Relaxed structures: TiTaW4

Films of TiTaW4 with (100) faces were cut to different thicknesses. Each has the bulk's composition, and bare surfaces. Indices refer to the conventional cell of the ordered crystal (Cmmm). On the tetragonal axes of the simpler crystal in which Ti and Ta aren't told apart, (100) is of the type {110}. The in-plane lattice was held at the bulk's, and all atoms relaxed.

TiTaW4 (Cmmm), relaxed in PBEsol:
{"group": "Cmmm", "cell": {"a": 4.461, "b": 9.577, "c": 4.47}, "sites": [["Ta", "2c", 0, 0.5, 0.5], ["Ti", "2a", 0, 0, 0], ["W", "4i", 0, 0.3278, 0], ["W", "4j", 0, 0.1704, 0.5]]}

The (100) surface of TiTaW4 (Cmmm), 4.5 Å film, relaxed in r2SCAN:
12
Lattice="9.6487 0 0 0 4.4922 0 0 0 15.2304" pbc="T T F"
Ti 4.824 0 6.52
W 1.672 0 6.592
W 7.977 0 6.592
Ta 0 2.246 6.571
W 3.138 2.246 6.586
W 6.51 2.246 6.586
W 3.153 0 8.639
W 6.496 0 8.639
W 1.686 2.246 8.645
W 7.963 2.246 8.645
Ti 0 0 8.71
Ta 4.824 2.246 8.659

The (100) surface of TiTaW4 (Cmmm), 4.5 Å film, relaxed in PBEsol:
12
Lattice="9.5765 0 0 0 4.4696 0 0 0 15.2304" pbc="T T F"
Ti 4.788 0 6.526
W 1.652 0 6.594
W 7.925 0 6.594
Ta 0 2.235 6.552
W 3.128 2.235 6.591
W 6.449 2.235 6.591
W 3.136 0 8.636
W 6.44 0 8.636
W 1.66 2.235 8.639
W 7.916 2.235 8.639
Ti 0 0 8.704
Ta 4.788 2.235 8.678

The (100) surface of TiTaW4 (Cmmm), 6.7 Å film, relaxed in r2SCAN:
18
Lattice="9.6487 0 0 0 4.4922 0 0 0 17.4607" pbc="T T F"
Ti 4.824 0 6.473
Ta 0 2.246 6.497
W 1.681 0 6.567
W 7.967 0 6.567
W 3.145 2.246 6.554
W 6.504 2.246 6.554
Ti 0 0 8.73
W 3.172 0 8.73
W 6.477 0 8.73
W 1.628 2.246 8.73
Ta 4.824 2.246 8.73
W 8.021 2.246 8.73
W 1.681 0 10.894
W 7.967 0 10.894
W 3.145 2.246 10.907
W 6.504 2.246 10.907
Ti 4.824 0 10.988
Ta 0 2.246 10.963

The (100) surface of TiTaW4 (Cmmm), 6.7 Å film, relaxed in PBEsol:
18
Lattice="9.5765 0 0 0 4.4696 0 0 0 17.4607" pbc="T T F"
Ti 4.788 0 6.478
Ta 0 2.235 6.495
W 1.664 0 6.581
W 7.913 0 6.581
W 3.127 2.235 6.567
W 6.45 2.235 6.567
Ti 0 0 8.73
W 3.159 0 8.73
W 6.418 0 8.73
W 1.607 2.235 8.73
Ta 4.788 2.235 8.73
W 7.97 2.235 8.73
W 1.664 0 10.88
W 7.913 0 10.88
W 3.127 2.235 10.893
W 6.45 2.235 10.893
Ti 4.788 0 10.982
Ta 0 2.235 10.966

The (100) surface of TiTaW4 (Cmmm), 8.9 Å film, relaxed in r2SCAN:
24
Lattice="9.6487 0 0 0 4.4922 0 0 0 19.6911" pbc="T T F"
Ti 4.824 0 6.507
Ta 0 2.246 6.545
W 3.131 2.246 6.547
W 6.518 2.246 6.547
W 1.677 0 6.57
W 7.971 0 6.57
Ti 0 0 8.721
W 3.17 0 8.717
W 6.478 0 8.717
W 1.637 2.246 8.729
Ta 4.824 2.246 8.695
W 8.012 2.246 8.729
W 1.654 0 10.974
Ti 4.824 0 10.97
W 7.995 0 10.974
Ta 0 2.246 10.996
W 3.188 2.246 10.962
W 6.461 2.246 10.962
W 3.147 0 13.121
W 6.502 0 13.121
W 1.693 2.246 13.144
Ta 4.824 2.246 13.146
W 7.955 2.246 13.144
Ti 0 0 13.184

The (100) surface of TiTaW4 (Cmmm), 8.9 Å film, relaxed in PBEsol:
24
Lattice="9.5765 0 0 0 4.4696 0 0 0 19.6911" pbc="T T F"
Ti 4.788 0 6.515
Ta 0 2.235 6.54
W 1.66 0 6.587
W 7.917 0 6.587
W 3.118 2.235 6.562
W 6.459 2.235 6.562
Ti 0 0 8.723
W 3.153 0 8.724
W 6.423 0 8.724
W 1.617 2.235 8.733
Ta 4.788 2.235 8.704
W 7.96 2.235 8.733
W 1.635 0 10.967
Ti 4.788 0 10.968
W 7.942 0 10.967
Ta 0 2.235 10.987
W 3.172 2.235 10.958
W 6.405 2.235 10.958
W 3.129 0 13.104
W 6.448 0 13.104
W 1.67 2.235 13.129
W 7.906 2.235 13.129
Ti 0 0 13.176
Ta 4.788 2.235 13.151
